Computed properties of GaVTe4 (P-6m2)

GaVTe4 was modelled from AlVTe4 (P-6m2; itself made from MoTe2 by substitution) by replacing Al by Ga.

Structure relaxed by PBE+D3(BJ) in the program GPAW. Also run on that structure: r2SCAN (VASP).

Computing times, on virtual CPUs of a shared server
Method | k-points | One run
PBE+D3(BJ) (GPAW) | 11×11×3 | 2.6 min on 2 CPUs
r2SCAN (VASP) | 11×11×3 | not given
One run is the wall time to compute the 6-atom cell from scratch, at fixed geometry with those k-points, plus any analysis of its bands, orbitals and charges, which differs between methods.

A machine-learned potential finds that this structure, once disturbed, distorts and gains at least 44 meV per atom. The density of states is a broadened average over interpolated bands, and can be 20% or more from the value at the Fermi level itself. The spins were started parallel, and another order may lie lower. A review of the runs doubts the volume per atom, formation energy, density of states and spin moment per atom, as the cell's symmetry or starting geometry may have kept it from a lower structure.

The crystal is hexagonal (P-6m2). Its primitive cell in JSON:
{"lattice_angstrom": [[3.5799, 0.0, 0.0], [-1.79, 3.1003, 0.0], [0.0, 0.0, 13.5373]], "species": ["Ga", "V", "Te", "Te", "Te", "Te"], "fractional": [[0.3333, 0.6667, 0.5], [0.0, 0.0, 0.0], [0.0, 0.0, 0.3561], [0.3333, 0.6667, 0.8726], [0.3333, 0.6667, 0.1274], [0.0, 0.0, 0.6439]]}

Formation energy (eV/atom): PBE+D3(BJ) gives −0.083
Spin moment per atom (μB): PBE+D3(BJ) gives 0.14, r2SCAN gives 0.16
Volume per atom (Å³): PBE+D3(BJ) gives 25.04
Density of states at E_F (states/eV per atom): PBE+D3(BJ) gives 0.64, r2SCAN gives 0.48

It has no band gap in PBE+D3(BJ), and the states at the Fermi level are mainly Te p and V d.